Relaxed structures: C6F8O4

In C6F8O4 at 3 GPa, every F atom was replaced by Cl or Br. Each began in the structure of C6F8O4, and the atoms and the lattice relaxed at 3 GPa within its symmetry.

C6F8O4 (P-1), at 3 GPa, relaxed in HSE06+D3 (VASP):
{"group": "P-1", "cell": {"a": 4.273, "b": 4.906, "c": 9.382, "alpha": 103.55, "beta": 95.89, "gamma": 94.68}, "sites": [["C", "2i", 0.0287, 0.6924, 0.8334], ["C", "2i", 0.0685, 0.1306, 0.0321], ["C", "2i", 0.1374, 0.7346, 0.3432], ["F", "2i", 0.1578, 0.2175, 0.6376], ["F", "2i", 0.2591, 0.6283, 0.451], ["F", "2i", 0.3014, 0.9771, 0.3465], ["F", "2i", 0.3034, 0.2439, 0.9754], ["O", "2i", 0.1592, 0.5575, 0.2074], ["O", "2i", 0.2413, 0.7597, 0.7712]]}

C6F8O4 (P-1), at 3 GPa, relaxed in rVV10 (our DFT code):
{"group": "P-1", "cell": {"a": 4.258, "b": 4.871, "c": 9.224, "alpha": 102.46, "beta": 95.57, "gamma": 94.12}, "sites": [["C", "2i", 0.0301, 0.6868, 0.8343], ["C", "2i", 0.0702, 0.1313, 0.0315], ["C", "2i", 0.1384, 0.7427, 0.3437], ["F", "2i", 0.1627, 0.208, 0.6365], ["F", "2i", 0.2617, 0.6317, 0.455], ["F", "2i", 0.3024, 0.9899, 0.3459], ["F", "2i", 0.3133, 0.2387, 0.9716], ["O", "2i", 0.1659, 0.5655, 0.2049], ["O", "2i", 0.2482, 0.7481, 0.77]]}

C6F8O4 (P-1), at 3 GPa, relaxed in r2SCAN+D4 (our DFT code):
{"group": "P-1", "cell": {"a": 4.218, "b": 4.849, "c": 9.264, "alpha": 103.05, "beta": 96.08, "gamma": 94.4}, "sites": [["C", "2i", 0.0275, 0.6878, 0.8336], ["C", "2i", 0.0708, 0.132, 0.0318], ["C", "2i", 0.1368, 0.741, 0.3442], ["F", "2i", 0.1631, 0.2128, 0.6383], ["F", "2i", 0.2583, 0.6294, 0.4524], ["F", "2i", 0.3012, 0.9866, 0.3493], ["F", "2i", 0.3099, 0.2416, 0.9738], ["O", "2i", 0.1636, 0.5652, 0.2061], ["O", "2i", 0.242, 0.7537, 0.7699]]}

C6F8O4 (P-1), at 3 GPa, relaxed in LDA (SIESTA):
{"group": "P-1", "cell": {"a": 4.086, "b": 4.644, "c": 8.818, "alpha": 100.62, "beta": 94.6, "gamma": 93.38}, "sites": [["C", "2i", 0.0269, 0.6726, 0.8334], ["C", "2i", 0.0786, 0.1355, 0.0292], ["C", "2i", 0.1389, 0.756, 0.3462], ["F", "2i", 0.1745, 0.1972, 0.6343], ["F", "2i", 0.2646, 0.6354, 0.4614], ["F", "2i", 0.3015, 0.0137, 0.3473], ["F", "2i", 0.3313, 0.2356, 0.9625], ["O", "2i", 0.1784, 0.5795, 0.205], ["O", "2i", 0.2621, 0.7327, 0.7671]]}

C6Cl8O4 (P-1), at 3 GPa, relaxed in HSE06+D3 (VASP):
{"group": "P-1", "cell": {"a": 5.476, "b": 5.627, "c": 10.04, "alpha": 73.73, "beta": 81.6, "gamma": 80.03}, "sites": [["C", "2i", 0.0206, 0.1413, 0.153], ["C", "2i", 0.0649, 0.9137, 0.9684], ["C", "2i", 0.1292, 0.5991, 0.6919], ["Cl", "2i", 0.1596, 0.4346, 0.3481], ["Cl", "2i", 0.2595, 0.8371, 0.5629], ["Cl", "2i", 0.3318, 0.3187, 0.7051], ["Cl", "2i", 0.3423, 0.7541, 0.0156], ["O", "2i", 0.1169, 0.646, 0.8224], ["O", "2i", 0.1814, 0.018, 0.2215]]}

C6Cl8O4 (P-1), at 3 GPa, relaxed in rVV10 (our DFT code):
{"group": "P-1", "cell": {"a": 5.45, "b": 5.548, "c": 9.849, "alpha": 105.16, "beta": 92.79, "gamma": 99.0}, "sites": [["C", "2i", 0.0278, 0.7001, 0.8486], ["C", "2i", 0.0629, 0.12, 0.031], ["C", "2i", 0.1272, 0.7175, 0.309], ["Cl", "2i", 0.1681, 0.2038, 0.647], ["Cl", "2i", 0.2627, 0.5985, 0.4417], ["Cl", "2i", 0.3321, 0.9927, 0.2951], ["Cl", "2i", 0.3463, 0.2316, 0.9813], ["O", "2i", 0.1167, 0.5421, 0.1756], ["O", "2i", 0.1952, 0.7497, 0.7797]]}

C6Cl8O4 (P-1), at 3 GPa, relaxed in r2SCAN+D3(BJ) (our DFT code):
{"group": "P-1", "cell": {"a": 5.444, "b": 5.586, "c": 9.868, "alpha": 105.91, "beta": 92.98, "gamma": 99.43}, "sites": [["C", "2i", 0.0255, 0.7025, 0.8472], ["C", "2i", 0.0633, 0.1193, 0.0315], ["C", "2i", 0.1249, 0.7131, 0.3083], ["Cl", "2i", 0.1677, 0.2115, 0.6485], ["Cl", "2i", 0.2606, 0.5996, 0.4395], ["Cl", "2i", 0.3281, 0.9852, 0.295], ["Cl", "2i", 0.345, 0.2306, 0.9839], ["O", "2i", 0.1122, 0.5377, 0.1758], ["O", "2i", 0.1863, 0.7552, 0.7772]]}

C6Cl8O4 (P-1), at 3 GPa, relaxed in r2SCAN+D4 (our DFT code):
{"group": "P-1", "cell": {"a": 5.446, "b": 5.591, "c": 9.883, "alpha": 105.97, "beta": 92.98, "gamma": 99.45}, "sites": [["C", "2i", 0.025, 0.703, 0.8471], ["C", "2i", 0.0634, 0.1192, 0.0316], ["C", "2i", 0.1249, 0.7126, 0.3082], ["Cl", "2i", 0.1676, 0.2123, 0.6486], ["Cl", "2i", 0.2606, 0.5996, 0.4394], ["Cl", "2i", 0.3279, 0.9846, 0.295], ["Cl", "2i", 0.3447, 0.2305, 0.984], ["O", "2i", 0.1124, 0.5371, 0.176], ["O", "2i", 0.1855, 0.7559, 0.7771]]}

C6Cl8O4 (P-1), at 3 GPa, relaxed in LDA (SIESTA):
{"group": "P-1", "cell": {"a": 5.273, "b": 5.274, "c": 9.431, "alpha": 91.81, "beta": 103.26, "gamma": 97.53}, "sites": [["C", "2i", 0.1242, 0.0657, 0.0294], ["C", "2i", 0.2695, 0.8695, 0.6871], ["C", "2i", 0.314, 0.9707, 0.1525], ["Cl", "2i", 0.0133, 0.3365, 0.2958], ["Cl", "2i", 0.1842, 0.173, 0.6419], ["Cl", "2i", 0.2304, 0.3525, 0.9712], ["Cl", "2i", 0.4003, 0.7351, 0.5503], ["O", "2i", 0.2704, 0.7872, 0.2219], ["O", "2i", 0.4472, 0.8719, 0.8224]]}

C6Br8O4 (P-1), at 3 GPa, relaxed in HSE06+D3 (VASP):
{"group": "P-1", "cell": {"a": 5.893, "b": 6.008, "c": 10.218, "alpha": 74.01, "beta": 78.64, "gamma": 78.01}, "sites": [["Br", "2i", 0.1811, 0.4207, 0.3426], ["Br", "2i", 0.2564, 0.8477, 0.5601], ["Br", "2i", 0.3251, 0.3189, 0.7167], ["Br", "2i", 0.3587, 0.7628, 0.9933], ["C", "2i", 0.0271, 0.1288, 0.15], ["C", "2i", 0.0595, 0.9214, 0.9647], ["C", "2i", 0.1112, 0.6108, 0.7012], ["O", "2i", 0.0859, 0.6587, 0.8288], ["O", "2i", 0.1691, 0.0023, 0.2175]]}

C6Br8O4 (P-1), at 3 GPa, relaxed in rVV10 (our DFT code):
{"group": "P-1", "cell": {"a": 5.9, "b": 5.974, "c": 10.051, "alpha": 107.02, "beta": 95.45, "gamma": 101.16}, "sites": [["Br", "2i", 0.1864, 0.2204, 0.6553], ["Br", "2i", 0.2564, 0.5776, 0.4437], ["Br", "2i", 0.3327, 0.9731, 0.2868], ["Br", "2i", 0.3621, 0.2496, 0.0113], ["C", "2i", 0.0379, 0.7174, 0.8544], ["C", "2i", 0.0557, 0.1164, 0.0348], ["C", "2i", 0.1087, 0.692, 0.299], ["O", "2i", 0.078, 0.5213, 0.1663], ["O", "2i", 0.1856, 0.7726, 0.7873]]}

C6Br8O4 (P-1), at 3 GPa, relaxed in r2SCAN+D3(BJ) (our DFT code):
{"group": "P-1", "cell": {"a": 5.866, "b": 5.988, "c": 10.066, "alpha": 73.46, "beta": 78.26, "gamma": 78.65}, "sites": [["Br", "2i", 0.1884, 0.425, 0.3456], ["Br", "2i", 0.2561, 0.8535, 0.5585], ["Br", "2i", 0.3218, 0.3152, 0.7161], ["Br", "2i", 0.3592, 0.7628, 0.9899], ["C", "2i", 0.0351, 0.1324, 0.1486], ["C", "2i", 0.0565, 0.9195, 0.9648], ["C", "2i", 0.1053, 0.6082, 0.7012], ["O", "2i", 0.0759, 0.6515, 0.8316], ["O", "2i", 0.1773, 0.0072, 0.2168]]}

C6Br8O4 (P-1), at 3 GPa, relaxed in r2SCAN+D4 (our DFT code):
{"group": "P-1", "cell": {"a": 5.868, "b": 5.992, "c": 10.074, "alpha": 73.52, "beta": 78.28, "gamma": 78.61}, "sites": [["Br", "2i", 0.1884, 0.4243, 0.3455], ["Br", "2i", 0.2561, 0.853, 0.5588], ["Br", "2i", 0.3215, 0.3153, 0.7164], ["Br", "2i", 0.359, 0.7628, 0.9901], ["C", "2i", 0.0346, 0.132, 0.1487], ["C", "2i", 0.0566, 0.9196, 0.9648], ["C", "2i", 0.1053, 0.6084, 0.7014], ["O", "2i", 0.0761, 0.6519, 0.8316], ["O", "2i", 0.1764, 0.0067, 0.217]]}

C6Br8O4 (P-1), at 3 GPa, relaxed in LDA (SIESTA):
{"group": "P-1", "cell": {"a": 5.773, "b": 5.775, "c": 9.412, "alpha": 95.42, "beta": 105.45, "gamma": 100.94}, "sites": [["Br", "2i", 0.0142, 0.65, 0.7046], ["Br", "2i", 0.2001, 0.1803, 0.654], ["Br", "2i", 0.246, 0.3685, 0.011], ["Br", "2i", 0.4362, 0.7471, 0.5527], ["C", "2i", 0.1215, 0.0579, 0.0326], ["C", "2i", 0.2968, 0.8843, 0.698], ["C", "2i", 0.2985, 0.9584, 0.1418], ["O", "2i", 0.2473, 0.7976, 0.2103], ["O", "2i", 0.4633, 0.9163, 0.8385]]}
